Relaxed structures: KMgSb

Biaxial strain was applied to KMgSb in the (110) plane. Positive strain is tensile. The atoms and the rest of the lattice relaxed, so that the only stress is the imposed one.

KMgSb (P4/nmm), relaxed in r2SCAN+D4 (VASP):
{"group": "P4/nmm", "origin": 2, "cell": {"a": 4.8, "c": 8.217}, "sites": [["K", "2c", 0.25, 0.25, 0.3529], ["Mg", "2a", 0.25, 0.75, 0], ["Sb", "2c", 0.25, 0.25, 0.7992]]}

KMgSb (P4/nmm), relaxed in PBE (CP2K):
{"group": "P4/nmm", "origin": 2, "cell": {"a": 4.862, "c": 8.362}, "sites": [["K", "2c", 0.25, 0.25, 0.3515], ["Mg", "2a", 0.25, 0.75, 0], ["Sb", "2c", 0.25, 0.25, 0.7962]]}

KMgSb (P4/nmm), -1.5% biaxial strain in the (110) plane, relaxed in LDA (VASP):
{"group": "Cmme", "cell": {"a": 6.576, "b": 6.735, "c": 7.927}, "sites": [["K", "4g", 0, 0.25, 0.6476], ["Mg", "4a", 0.25, 0, 0], ["Sb", "4g", 0, 0.25, 0.2075]]}

KMgSb (P4/nmm), -1.5% biaxial strain in the (110) plane, relaxed in r2SCAN+D4 (VASP):
{"group": "Cmme", "cell": {"a": 6.687, "b": 6.842, "c": 8.095}, "sites": [["K", "4g", 0, 0.25, 0.6463], ["Mg", "4a", 0.25, 0, 0], ["Sb", "4g", 0, 0.25, 0.2027]]}

KMgSb (P4/nmm), -1.5% biaxial strain in the (110) plane, relaxed in PBE (CP2K):
{"group": "Cmme", "cell": {"a": 6.772, "b": 6.932, "c": 8.24}, "sites": [["K", "4g", 0, 0.25, 0.6475], ["Mg", "4a", 0.25, 0, 0], ["Sb", "4g", 0, 0.25, 0.2057]]}

KMgSb (P4/nmm), -3% biaxial strain in the (110) plane, relaxed in LDA (VASP):
{"group": "Cmme", "cell": {"a": 6.476, "b": 6.797, "c": 7.807}, "sites": [["K", "4g", 0, 0.25, 0.6475], ["Mg", "4a", 0.25, 0, 0], ["Sb", "4g", 0, 0.25, 0.209]]}

KMgSb (P4/nmm), -3% biaxial strain in the (110) plane, relaxed in r2SCAN+D4 (VASP):
{"group": "Cmme", "cell": {"a": 6.585, "b": 6.905, "c": 7.972}, "sites": [["K", "4g", 0, 0.25, 0.6459], ["Mg", "4a", 0.25, 0, 0], ["Sb", "4g", 0, 0.25, 0.2041]]}

KMgSb (P4/nmm), -3% biaxial strain in the (110) plane, relaxed in PBE (CP2K):
{"group": "Cmme", "cell": {"a": 6.669, "b": 6.992, "c": 8.114}, "sites": [["K", "4g", 0, 0.25, 0.6468], ["Mg", "4a", 0.25, 0, 0], ["Sb", "4g", 0, 0.25, 0.2073]]}

KMgSb (P4/nmm), -4.5% biaxial strain in the (110) plane, relaxed in LDA (VASP):
{"group": "Cmme", "cell": {"a": 6.376, "b": 6.866, "c": 7.686}, "sites": [["K", "4g", 0, 0.25, 0.6476], ["Mg", "4a", 0.25, 0, 0], ["Sb", "4g", 0, 0.25, 0.21]]}

KMgSb (P4/nmm), -4.5% biaxial strain in the (110) plane, relaxed in r2SCAN+D4 (VASP):
{"group": "Cmme", "cell": {"a": 6.483, "b": 6.967, "c": 7.849}, "sites": [["K", "4g", 0, 0.25, 0.6457], ["Mg", "4a", 0.25, 0, 0], ["Sb", "4g", 0, 0.25, 0.2053]]}

KMgSb (P4/nmm), -4.5% biaxial strain in the (110) plane, relaxed in PBE (CP2K):
{"group": "Cmme", "cell": {"a": 6.566, "b": 7.057, "c": 7.989}, "sites": [["K", "4g", 0, 0.25, 0.6465], ["Mg", "4a", 0.25, 0, 0], ["Sb", "4g", 0, 0.25, 0.2086]]}

KMgSb (P4/nmm), -4.5% biaxial strain in the (110) plane, other dimensions held, relaxed in LDA (VASP):
{"group": "Cmme", "cell": {"a": 6.376, "b": 6.676, "c": 7.686}, "sites": [["K", "4g", 0, 0.25, 0.6468], ["Mg", "4a", 0.25, 0, 0], ["Sb", "4g", 0, 0.25, 0.2126]]}

KMgSb (P4/nmm), -4.5% biaxial strain in the (110) plane, other dimensions held, relaxed in r2SCAN+D4 (VASP):
{"group": "Cmme", "cell": {"a": 6.483, "b": 6.788, "c": 7.849}, "sites": [["K", "4g", 0, 0.25, 0.645], ["Mg", "4a", 0.25, 0, 0], ["Sb", "4g", 0, 0.25, 0.2076]]}

KMgSb (P4/nmm), -4.5% biaxial strain in the (110) plane, other dimensions held, relaxed in PBE (CP2K):
{"group": "Cmme", "cell": {"a": 6.566, "b": 6.875, "c": 7.989}, "sites": [["K", "4g", 0, 0.25, 0.6459], ["Mg", "4a", 0.25, 0, 0], ["Sb", "4g", 0, 0.25, 0.2108]]}
